Relaxed structures: HfSnO4

In HfSnO4, every Sn atom was replaced by Ge or Pb. Each began in the structure of HfSnO4, and the atoms and the lattice relaxed within its symmetry.

HfSnO4 (I-4m2), relaxed in revTPSS (VASP):
{"group": "I-4m2", "cell": {"a": 3.977, "c": 10.661}, "sites": [["Hf", "2a", 0, 0, 0], ["O", "4e", 0, 0, 0.2006], ["O", "4f", 0, 0.5, 0.0515], ["Sn", "2c", 0, 0.5, 0.25]]}

HfGeO4 (I-4m2), relaxed in revTPSS (VASP):
{"group": "I-4m2", "cell": {"a": 3.843, "c": 10.172}, "sites": [["Ge", "2c", 0, 0.5, 0.25], ["Hf", "2a", 0, 0, 0], ["O", "4e", 0, 0, 0.2114], ["O", "4f", 0, 0.5, 0.062]]}

HfPbO4 (I-4m2), relaxed in r2SCAN (VASP):
{"group": "I-4m2", "cell": {"a": 4.014, "c": 11.159}, "sites": [["Hf", "2a", 0, 0, 0], ["O", "4e", 0, 0, 0.1903], ["O", "4f", 0, 0.5, 0.046], ["Pb", "2c", 0, 0.5, 0.25]]}

HfPbO4 (I-4m2), relaxed in PBEsol (Quantum ESPRESSO):
{"group": "I-4m2", "cell": {"a": 4.001, "c": 11.255}, "sites": [["Hf", "2a", 0, 0, 0], ["O", "4e", 0, 0, 0.1882], ["O", "4f", 0, 0.5, 0.0468], ["Pb", "2c", 0, 0.5, 0.25]]}

HfPbO4 (I-4m2), relaxed in revTPSS (VASP):
{"group": "I-4m2", "cell": {"a": 4.045, "c": 11.221}, "sites": [["Hf", "2a", 0, 0, 0], ["O", "4e", 0, 0, 0.189], ["O", "4f", 0, 0.5, 0.0466], ["Pb", "2c", 0, 0.5, 0.25]]}

HfPbO4 (I-4m2), held on the lattice of HfSnO4, relaxed in r2SCAN (VASP):
{"group": "I-4m2", "cell": {"a": 3.959, "c": 10.584}, "sites": [["Hf", "2a", 0, 0, 0], ["O", "4e", 0, 0, 0.1964], ["O", "4f", 0, 0.5, 0.042], ["Pb", "2c", 0, 0.5, 0.25]]}

HfPbO4 (I-4m2), held on the lattice of HfSnO4, relaxed in PBEsol (Quantum ESPRESSO):
{"group": "I-4m2", "cell": {"a": 3.951, "c": 10.67}, "sites": [["Hf", "2a", 0, 0, 0], ["O", "4e", 0, 0, 0.1943], ["O", "4f", 0, 0.5, 0.0431], ["Pb", "2c", 0, 0.5, 0.25]]}

HfPbO4 (I-4m2), held on the lattice of HfSnO4, relaxed in revTPSS (VASP):
{"group": "I-4m2", "cell": {"a": 3.977, "c": 10.66}, "sites": [["Hf", "2a", 0, 0, 0], ["O", "4e", 0, 0, 0.1948], ["O", "4f", 0, 0.5, 0.0425], ["Pb", "2c", 0, 0.5, 0.25]]}
